Relaxed structures: Al

One point defect at a time was put into pure Al: Al vacancy (site 2 of 2); H interstitial; N interstitial. The perfect cell has 48 atoms. Its lattice was held, and the atoms relaxed.

Al (P63/mmc), relaxed in r2SCAN+D4:
{"group": "P6_3/mmc", "cell": {"a": 2.802, "c": 9.282}, "sites": [["Al", "2a", 0, 0, 0], ["Al", "2c", "1/3", "2/3", 0.25]]}

A neutral Al vacancy (site 2 of 2) in Al (P63/mmc), 48-atom cell, relaxed in r2SCAN:
{"group": "P-62m", "cell": {"a": 9.741, "c": 9.325}, "sites": [["Al", "2c", "1/3", "2/3", 0], ["Al", "3f", 0, 0.5011, 0], ["Al", "3g", 0, 0.3313, 0.5], ["Al", "3g", 0, 0.8338, 0.5], ["Al", "6i", 0, 0.1643, 0.2469], ["Al", "6i", 0, 0.6682, 0.2487], ["Al", "6j", 0.164, 0.3302, 0], ["Al", "6k", 0.1661, 0.6665, 0.5], ["Al", "12l", 0.1665, 0.4998, 0.2499]]}

A neutral Al vacancy (site 2 of 2) in Al (P63/mmc), 48-atom cell, relaxed in r2SCAN+D4:
{"group": "P-62m", "cell": {"a": 9.705, "c": 9.282}, "sites": [["Al", "2c", "1/3", "2/3", 0], ["Al", "3f", 0, 0.501, 0], ["Al", "3g", 0, 0.3314, 0.5], ["Al", "3g", 0, 0.8338, 0.5], ["Al", "6i", 0, 0.1643, 0.2467], ["Al", "6i", 0, 0.6682, 0.2488], ["Al", "6j", 0.164, 0.33, 0], ["Al", "6k", 0.1662, 0.6666, 0.5], ["Al", "12l", 0.1666, 0.4998, 0.25]]}

A neutral H interstitial in Al (P63/mmc), 48-atom cell, relaxed in r2SCAN:
{"group": "P31m", "cell": {"a": 9.741, "c": 9.325}, "sites": [["Al", "1a", 0, 0, 0.2699], ["Al", "2b", "1/3", "2/3", 0.2535], ["Al", "3c", 0, 0.168, 0.5088], ["Al", "3c", 0, 0.1777, 0.9993], ["Al", "3c", 0, 0.3364, 0.752], ["Al", "3c", 0, 0.5006, 0.2532], ["Al", "3c", 0, 0.6665, 0.5031], ["Al", "3c", 0, 0.6684, 0.0039], ["Al", "3c", 0, 0.8329, 0.7557], ["Al", "6d", 0.1659, 0.3326, 0.2538], ["Al", "6d", 0.1667, 0.5002, 0.5025], ["Al", "6d", 0.1668, 0.6677, 0.7528], ["Al", "6d", 0.1671, 0.5036, 0.0033], ["H", "1a", 0, 0, 0.0709]]}

A neutral H interstitial in Al (P63/mmc), 48-atom cell, relaxed in PBE:
{"group": "P31m", "cell": {"a": 9.839, "c": 9.471}, "sites": [["Al", "1a", 0, 0, 0.2719], ["Al", "2b", "1/3", "2/3", 0.2534], ["Al", "3c", 0, 0.1681, 0.5099], ["Al", "3c", 0, 0.1785, 0.9986], ["Al", "3c", 0, 0.3367, 0.7516], ["Al", "3c", 0, 0.5008, 0.253], ["Al", "3c", 0, 0.6666, 0.5028], ["Al", "3c", 0, 0.6689, 0.0041], ["Al", "3c", 0, 0.8328, 0.7562], ["Al", "6d", 0.1655, 0.3322, 0.2538], ["Al", "6d", 0.1669, 0.6678, 0.7527], ["Al", "6d", 0.1669, 0.5001, 0.5021], ["Al", "6d", 0.167, 0.5042, 0.0033], ["H", "1a", 0, 0, 0.071]]}

A neutral H interstitial in Al (P63/mmc), 48-atom cell, relaxed in r2SCAN+D4:
{"group": "P31m", "cell": {"a": 9.705, "c": 9.282}, "sites": [["Al", "1a", 0, 0, 0.2697], ["Al", "2b", "1/3", "2/3", 0.2537], ["Al", "3c", 0, 0.168, 0.5084], ["Al", "3c", 0, 0.1776, 0.9991], ["Al", "3c", 0, 0.3365, 0.752], ["Al", "3c", 0, 0.5006, 0.2533], ["Al", "3c", 0, 0.6665, 0.5031], ["Al", "3c", 0, 0.6684, 0.0039], ["Al", "3c", 0, 0.833, 0.7554], ["Al", "6d", 0.1659, 0.3326, 0.2537], ["Al", "6d", 0.1667, 0.5002, 0.5026], ["Al", "6d", 0.1668, 0.6677, 0.753], ["Al", "6d", 0.1671, 0.5036, 0.0034], ["H", "1a", 0, 0, 0.0706]]}

A neutral N interstitial in Al (P63/mmc), 48-atom cell, relaxed in r2SCAN:
{"group": "P31m", "cell": {"a": 9.741, "c": 9.325}, "sites": [["Al", "1a", 0, 0, 0.2689], ["Al", "2b", "1/3", "2/3", 0.2529], ["Al", "3c", 0, 0.168, 0.5056], ["Al", "3c", 0, 0.1771, 0.9996], ["Al", "3c", 0, 0.3342, 0.7524], ["Al", "3c", 0, 0.4993, 0.2546], ["Al", "3c", 0, 0.6635, 0.0026], ["Al", "3c", 0, 0.6658, 0.504], ["Al", "3c", 0, 0.832, 0.7513], ["Al", "6d", 0.167, 0.4998, 0.5035], ["Al", "6d", 0.1673, 0.6666, 0.7529], ["Al", "6d", 0.1678, 0.5014, 0.0037], ["Al", "6d", 0.1679, 0.8302, 0.2556], ["N", "1a", 0, 0, 0.0713]]}

A neutral N interstitial in Al (P63/mmc), 48-atom cell, relaxed in PBE:
{"group": "P31m", "cell": {"a": 9.839, "c": 9.471}, "sites": [["Al", "1a", 0, 0, 0.2693], ["Al", "2b", "1/3", "2/3", 0.253], ["Al", "3c", 0, 0.1679, 0.5062], ["Al", "3c", 0, 0.1771, 0.999], ["Al", "3c", 0, 0.3342, 0.7524], ["Al", "3c", 0, 0.5, 0.2543], ["Al", "3c", 0, 0.6637, 0.0022], ["Al", "3c", 0, 0.6664, 0.504], ["Al", "3c", 0, 0.8323, 0.7517], ["Al", "6d", 0.1667, 0.4995, 0.5031], ["Al", "6d", 0.1674, 0.6668, 0.753], ["Al", "6d", 0.1675, 0.5013, 0.0037], ["Al", "6d", 0.168, 0.8307, 0.2558], ["N", "1a", 0, 0, 0.0718]]}

A neutral N interstitial in Al (P63/mmc), 48-atom cell, relaxed in r2SCAN+D4:
{"group": "P31m", "cell": {"a": 9.705, "c": 9.282}, "sites": [["Al", "1a", 0, 0, 0.2693], ["Al", "2b", "1/3", "2/3", 0.253], ["Al", "3c", 0, 0.1681, 0.5056], ["Al", "3c", 0, 0.1774, 0.9995], ["Al", "3c", 0, 0.3343, 0.7524], ["Al", "3c", 0, 0.4993, 0.2546], ["Al", "3c", 0, 0.6635, 0.0027], ["Al", "3c", 0, 0.6658, 0.504], ["Al", "3c", 0, 0.832, 0.7513], ["Al", "6d", 0.1669, 0.4999, 0.5034], ["Al", "6d", 0.1673, 0.6666, 0.753], ["Al", "6d", 0.1678, 0.5015, 0.0037], ["Al", "6d", 0.1678, 0.8302, 0.2555], ["N", "1a", 0, 0, 0.0712]]}
